Relaxed structures: AuCuIn2Te4

In AuCuIn2Te4, a fraction x of the Cu atoms was replaced by Ag. Every composition used one cell of 16 atoms with 2 of these sites, and the atoms and the lattice relaxed.

AuCuIn2Te4 (Fmm2), relaxed in r2SCAN (VASP):
{"group": "Fmm2", "cell": {"a": 8.972, "b": 8.978, "c": 12.623}, "sites": [["Au", "4a", 0, 0, 0.5013], ["Cu", "4a", 0, 0, 0.9994], ["In", "8b", 0.25, 0.25, 0.25], ["Te", "8c", 0, 0.2386, 0.113], ["Te", "8d", 0.2395, 0, 0.8867]]}

AuCuIn2Te4 (Fmm2), relaxed in PBEsol (VASP):
{"group": "Fmm2", "cell": {"a": 8.906, "b": 8.945, "c": 12.485}, "sites": [["Au", "4a", 0, 0, 0.5001], ["Cu", "4a", 0, 0, 0.0005], ["In", "8b", 0.25, 0.25, 0.2502], ["Te", "8c", 0, 0.2393, 0.1112], ["Te", "8d", 0.239, 0, 0.8883]]}

AuCuIn2Te4 (Fmm2), relaxed in MS-PBEl (VASP):
{"group": "Fmm2", "cell": {"a": 8.969, "b": 8.982, "c": 12.582}, "sites": [["Au", "4a", 0, 0, 0.4993], ["Cu", "4a", 0, 0, 0.0014], ["In", "8b", 0.25, 0.25, 0.2501], ["Te", "8c", 0, 0.2408, 0.1108], ["Te", "8d", 0.2399, 0, 0.8888]]}

Au2CuAgIn4Te8 (Amm2), relaxed in PBEsol (VASP):
{"group": "Amm2", "cell": {"a": 8.982, "b": 8.974, "c": 12.677}, "sites": [["Ag", "2a", 0, 0, 0.9972], ["Au", "2a", 0, 0, 0.5093], ["Au", "2b", 0.5, 0, 0.9927], ["Cu", "2b", 0.5, 0, 0.5012], ["In", "8f", 0.253, 0.2492, 0.2501], ["Te", "4c", 0.2527, 0, 0.1157], ["Te", "4c", 0.2623, 0, 0.6134], ["Te", "4d", 0, 0.2456, 0.3815], ["Te", "4e", 0.5, 0.2382, 0.3892]]}

Au2CuAgIn4Te8 (Amm2), relaxed in MS-PBEl (VASP):
{"group": "Amm2", "cell": {"a": 9.038, "b": 9.036, "c": 12.779}, "sites": [["Ag", "2a", 0, 0, 0.9978], ["Au", "2a", 0, 0, 0.5087], ["Au", "2b", 0.5, 0, 0.994], ["Cu", "2b", 0.5, 0, 0.4996], ["In", "8f", 0.2526, 0.2497, 0.25], ["Te", "4c", 0.254, 0, 0.1159], ["Te", "4c", 0.261, 0, 0.6123], ["Te", "4d", 0, 0.2448, 0.3821], ["Te", "4e", 0.5, 0.2405, 0.3896]]}

AuAgIn2Te4 (Fmm2), relaxed in r2SCAN (VASP):
{"group": "Fmm2", "cell": {"a": 9.103, "b": 9.108, "c": 13.001}, "sites": [["Ag", "4a", 0, 0, 0.9993], ["Au", "4a", 0, 0, 0.5011], ["In", "8b", 0.25, 0.25, 0.25], ["Te", "8c", 0, 0.2478, 0.6195], ["Te", "8d", 0.2468, 0, 0.3803]]}

AuAgIn2Te4 (Fmm2), relaxed in PBEsol (VASP):
{"group": "Fmm2", "cell": {"a": 9.043, "b": 9.071, "c": 12.808}, "sites": [["Ag", "4a", 0, 0, 0.0001], ["Au", "4a", 0, 0, 0.5004], ["In", "8b", 0.25, 0.25, 0.2501], ["Te", "8c", 0, 0.2482, 0.6174], ["Te", "8d", 0.248, 0, 0.3823]]}

AuAgIn2Te4 (Fmm2), relaxed in MS-PBEl (VASP):
{"group": "Fmm2", "cell": {"a": 9.117, "b": 9.123, "c": 12.916}, "sites": [["Ag", "4a", 0, 0, 0.9999], ["Au", "4a", 0, 0, 0.5006], ["In", "8b", 0.25, 0.25, 0.25], ["Te", "8c", 0, 0.2467, 0.6171], ["Te", "8d", 0.2462, 0, 0.3826]]}
